Computed properties of Y4SiGeTe2 (Imma)

Y4SiGeTe2 was derived from Y4SiGeTe2 (P2/m) by rearranging the Ge and Te atoms into a pattern of space group Imma.

How was it computed?
Structure relaxed by r2SCAN in the program VASP. Relaxed separately: PBEsol (GPAW) and the machine-learned potential PET-OMAD-S.

Computing times, on virtual CPUs of a shared Intel Xeon server
Method | k-points | One run
r2SCAN (VASP) | 5×5×4 | not given
r2SCAN (GPAW) | 5×5×4 | 53 min on 8 CPUs
PBEsol (GPAW) | 5×5×4 | 6.2 min on 8 CPUs
MS-PBEl (VASP) | 5×5×4 | not given
HSE06 (VASP) | 3×3×3 | not given
PET-OMAD-S | n/a | under 1 s on 1 CPU
One run is the wall time to compute the 16-atom cell from scratch, at fixed geometry with those k-points, plus any analysis of its bands, orbitals and charges, which differs between methods.

The density of states is a broadened average over interpolated bands, and can be 20% or more from the value at the Fermi level itself.

Where are the atoms?
The crystal is orthorhombic (Imma). Its primitive cell in POSCAR format:
Y4SiGeTe2
1.0
-7.4056 4.2473 -0.1059
-7.4056 -4.2473 -0.1059
4.8601 0 7.0611
Si Ge Te Y
2 2 4 8
Direct
0 0.5 0
0.5 0 0
0 0 0
0.5 0.5 0.5
0.5 0.5 0
0.5 0 0.5
0 0.5 0.5
0 0 0.5
0.25 0.25 0.7779
0.75 0.75 0.7663
0.75 0.75 0.2221
0.25 0.25 0.2337
0.2392 0.7392 0.2392
0.7392 0.2392 0.2392
0.2608 0.7608 0.7608
0.7608 0.2608 0.7608

What does the calculation predict?
Method | Formation energy (eV/atom) | Volume per atom (Å³) | Bulk modulus (GPa) | Density of states within 0.4 eV of E_F (states/eV per atom)
r2SCAN | −1.322 | 27.49 | n/a | 0.25
PBEsol | −1.171 | 26.20 | n/a | 0.30
PET-OMAD-S | −1.174 | 26.33 | 60 | n/a

It has no band gap in r2SCAN.

What is known of its stability?
At 0 K, PET-OMAD-S finds no imaginary vibration at the zone centre. In r2SCAN another ordering, of space group P2/m, lies 55 meV/atom lower.